Relaxed structures: HfGeSi2O8

The Si and Hf atoms of HfGeSi2O8 were arranged in different patterns on the sites that they share. All patterns used one cell of 24 atoms with 6 of these sites, and the atoms and the lattice relaxed.

HfGeSi2O8 (C222), relaxed in r2SCAN (VASP):
{"group": "C222", "cell": {"a": 5.163, "b": 9.276, "c": 5.175}, "sites": [["Ge", "2b", 0, 0.5, 0], ["Hf", "2d", 0, 0, 0.5], ["O", "4g", 0, 0.2816, 0], ["O", "4h", 0, 0.2228, 0.5], ["O", "8l", 0.2411, 0.4394, 0.7636], ["Si", "4k", 0.25, 0.25, 0.7599]]}

HfGeSi2O8 (C222), relaxed in PBE (CP2K):
{"group": "C222", "cell": {"a": 5.224, "b": 9.391, "c": 5.235}, "sites": [["Ge", "2b", 0, 0.5, 0], ["Hf", "2d", 0, 0, 0.5], ["O", "4g", 0, 0.2836, 0], ["O", "4h", 0, 0.2209, 0.5], ["O", "8l", 0.2437, 0.4383, 0.7612], ["Si", "4k", 0.25, 0.25, 0.7581]]}

HfGeSi2O8 (P2), relaxed in PBEsol (VASP):
{"group": "P2", "cell": {"a": 5.193, "b": 5.23, "c": 5.197, "beta": 118.81}, "sites": [["Ge", "1d", 0.5, 0.2346, 0.5], ["Hf", "1c", 0.5, 0.5056, 0], ["O", "2e", 0.1843, 0.77, 0.8961], ["O", "2e", 0.2006, 0.9932, 0.4132], ["O", "2e", 0.2703, 0.5094, 0.5525], ["O", "2e", 0.2789, 0.23, 0.0858], ["Si", "1a", 0, 0.9984, 0], ["Si", "1b", 0, 0.7563, 0.5]]}

HfGeSi2O8 (P2221), relaxed in PBEsol (VASP):
{"group": "P222_1", "cell": {"a": 5.17, "b": 9.349, "c": 5.166}, "sites": [["Ge", "2c", 0, 0.2247, 0.25], ["Hf", "2b", 0.2539, 0.5, 0], ["O", "2c", 0, 0.0285, 0.25], ["O", "2c", 0, 0.4262, 0.25], ["O", "2d", 0.5, 0.0354, 0.75], ["O", "2d", 0.5, 0.4172, 0.75], ["O", "4e", 0.2554, 0.268, 0.9938], ["O", "4e", 0.2593, 0.187, 0.5051], ["Si", "2a", 0.2553, 0, 0.5], ["Si", "2d", 0.5, 0.2246, 0.75]]}

HfGeSi2O8 (P2221), relaxed in PBE (CP2K):
{"group": "P222_1", "cell": {"a": 5.224, "b": 9.426, "c": 5.219}, "sites": [["Ge", "2c", 0, 0.2251, 0.25], ["Hf", "2b", 0.2541, 0.5, 0], ["O", "2c", 0, 0.0291, 0.25], ["O", "2c", 0, 0.4282, 0.25], ["O", "2d", 0.5, 0.0365, 0.75], ["O", "2d", 0.5, 0.4187, 0.75], ["O", "4e", 0.2565, 0.2699, 0.9927], ["O", "4e", 0.2604, 0.1859, 0.5057], ["Si", "2a", 0.2563, 0, 0.5], ["Si", "2d", 0.5, 0.2252, 0.75]]}

HfGeSi2O8 (P1), relaxed in PBEsol (VASP):
24
Lattice="3.5219 3.4068 0.3356 3.6762 -3.561 0.3627 -0.8894 0.0341 -9.6405" pbc="T T T"
Si -0.739 0.064 -9.525
Si 2.977 -0.088 -9.191
O 2.891 1.708 -8.92
O 2.888 -1.798 -8.763
O 2.857 -0.076 -7.436
Si 2.731 -1.758 -6.975
O 6.263 -0.087 -7.039
Ge 2.727 1.685 -7.007
O 4.477 -1.896 -6.456
O 4.491 1.725 -6.362
O 2.679 -1.589 -5.215
O 2.408 1.48 -5.193
Si 4.343 -1.84 -4.709
O 0.306 0.283 -4.227
Hf 4.24 1.659 -4.247
O 4.537 -0.375 -3.845
O 1.955 -1.568 -2.752
O 2.653 1.482 -2.679
Hf 5.865 -0.124 -1.935
Ge 2.213 -0.04 -1.825
O 0.415 0.246 -1.603
O 3.942 -0.342 -1.28
O 2.05 -0.015 0.02
O 5.648 -0.145 0.218

HfGeSi2O8 (P1), relaxed in PBE (CP2K):
24
Lattice="3.5603 3.4307 0.34 3.7167 -3.5861 0.3659 -0.8994 0.0323 -9.7435" pbc="T T T"
Si -0.756 0.064 -9.627
Si 3.012 -0.093 -9.292
O 2.92 1.72 -9.012
O 2.924 -1.814 -8.852
O 2.891 -0.084 -7.528
O 6.327 -0.085 -7.128
Ge 2.76 1.694 -7.078
Si 2.761 -1.773 -7.047
O 4.518 -1.915 -6.51
O 4.547 1.736 -6.421
O 2.704 -1.609 -5.278
O 2.438 1.501 -5.247
Si 4.388 -1.853 -4.762
O 0.322 0.285 -4.277
Hf 4.289 1.669 -4.303
O 4.572 -0.376 -3.899
O 1.979 -1.59 -2.784
O 2.679 1.504 -2.705
Hf 5.93 -0.126 -1.94
Ge 2.237 -0.041 -1.842
O 0.408 0.242 -1.61
O 3.998 -0.342 -1.285
O 2.078 -0.02 0.012
O 5.708 -0.141 0.221
